Relaxed structures: InB3N3Sb

Hydrostatic pressure was applied to InB3N3Sb. The atoms and the lattice relaxed at each pressure.

InB3N3Sb (Pmm2), at 2 GPa, relaxed in PBE+D3(BJ) (VASP):
{"group": "Pmm2", "cell": {"a": 2.637, "b": 6.288, "c": 8.436}, "sites": [["B", "1a", 0, 0, 0.0448], ["B", "1b", 0, 0.5, 0.1094], ["B", "1d", 0.5, 0.5, 0.6954], ["In", "1c", 0.5, 0, 0.7108], ["N", "1b", 0, 0.5, 0.6965], ["N", "1c", 0.5, 0, 0.9772], ["N", "1d", 0.5, 0.5, 0.1073], ["Sb", "1a", 0, 0, 0.3252]]}

InB3N3Sb (Pmm2), at 4 GPa, relaxed in PBE+D3(BJ) (VASP):
{"group": "Pmm2", "cell": {"a": 2.637, "b": 6.004, "c": 8.221}, "sites": [["B", "1a", 0, 0, 0.0459], ["B", "1b", 0, 0.5, 0.119], ["B", "1d", 0.5, 0.5, 0.6833], ["In", "1c", 0.5, 0, 0.7063], ["N", "1b", 0, 0.5, 0.6857], ["N", "1c", 0.5, 0, 0.9786], ["N", "1d", 0.5, 0.5, 0.1168], ["Sb", "1a", 0, 0, 0.3311]]}

InB3N3Sb (Pmm2), at 6 GPa, relaxed in PBE+D3(BJ) (VASP):
{"group": "Pmm2", "cell": {"a": 2.641, "b": 5.7, "c": 8.002}, "sites": [["B", "1a", 0, 0, 0.0307], ["B", "1b", 0, 0.5, 0.1221], ["B", "1d", 0.5, 0.5, 0.7121], ["In", "1c", 0.5, 0, 0.6847], ["N", "1b", 0, 0.5, 0.7116], ["N", "1c", 0.5, 0, 0.9647], ["N", "1d", 0.5, 0.5, 0.1189], ["Sb", "1a", 0, 0, 0.3219]]}

InB3N3Sb (Pmm2), at 8 GPa, relaxed in PBE+D3(BJ) (VASP):
{"group": "Pmm2", "cell": {"a": 2.644, "b": 5.545, "c": 7.829}, "sites": [["B", "1a", 0, 0, 0.0336], ["B", "1b", 0, 0.5, 0.1251], ["B", "1d", 0.5, 0.5, 0.7022], ["In", "1c", 0.5, 0, 0.6846], ["N", "1b", 0, 0.5, 0.7047], ["N", "1c", 0.5, 0, 0.9678], ["N", "1d", 0.5, 0.5, 0.1209], ["Sb", "1a", 0, 0, 0.3277]]}
